PdNi2Cd (P4/mmm)

This crystal was modelled from PdNi2Al (P4/mmm) by replacing Al by Cd.

How was it computed?
VASP relaxed the cell in PBEsol, with PBE PAW potentials (Ni, Pd, Cd), a 450 eV cutoff, Gaussian smearing of 0.1 eV. That geometry also served for v2-sregTM (VASP). A copy was also relaxed with the machine-learned potential PET-OMat-S and r2SCAN (VASP).

Computing times, on virtual CPUs of a shared Intel Xeon server
Method | k-points | One run
PBEsol (VASP) | 10×10×10 | not given
r2SCAN (VASP) | 10×10×10 | not given
v2-sregTM (VASP) | 10×10×10 | not given
PET-OMat-S | n/a | under 1 s on 1 CPU
PBEsol+DMFT (w2dynamics) | 16×16×16 | 17 min on 8 CPUs
One run is the wall time to compute the 4-atom cell from scratch, at fixed geometry with those k-points, plus any analysis of its bands, orbitals and charges, which differs between methods. DMFT's k-points and times are for primitive cells, which can have fewer atoms, and one run covers its bands and all the iterations of its loop.

v2-sregTM is a simplified and regularised form of Tao and Mo's meta-GGA. The density of states is a broadened average over interpolated bands, and can be 20% or more from the value at the Fermi level itself. Bulk PdNi2Cd was computed with parallel spins. At its relaxed geometry under PBEsol, the lower of two antiparallel starts ends about 25 meV per magnetic atom higher, and no other order was tried.

Where are the atoms?
The crystal is tetragonal, P4/mmm (No. 123), with a = 3.814 Å, c = 3.713 Å. Its sites are Cd 1c (1/2, 1/2, 0); Ni 2e (0, 1/2, 1/2); Pd 1a (0, 0, 0).

What does the calculation predict?
Property | PBEsol | PET-OMat-S | r2SCAN | v2-sregTM
Formation energy (eV/atom) | 0.024 | 0.027 | 0.030 | n/a
Spin moment per atom (μB) | 0.25 | n/a | 0.33 | 0.29
Volume per atom (Å³) | 13.51 | 14.15 | 13.85 | n/a
Bulk modulus (GPa) | 168 | 142 | 157 | n/a
Density of states at E_F (states/eV per atom) | 1.06 | n/a | 0.73 | 0.80
Shear modulus (GPa) | 57 | 47 | 56 | n/a
Debye temperature from elasticity (K) | 329 | 301 | 327 | n/a

It has no band gap in PBEsol, and the states at the Fermi level are mainly Ni d. Dynamical mean-field theory (PBEsol+DMFT in w2dynamics; U = 8.5 eV and J = 0.93 eV on Ni d; U = 5.1 eV and J = 0.7 eV on Pd d) describes the paramagnet at 600 K. Such results depend on U and J. The paramagnet is a Fermi liquid. It has a mass enhancement of 3.1 and no large unscreened d moment.

What is known of its stability?
At 0 K, PBEsol finds no imaginary vibration at the zone centre, though PET-OMat-S finds it unstable, with imaginary vibration in a supercell of 32 atoms (down to 33i cm⁻¹). In PBEsol it is unstable against its elements.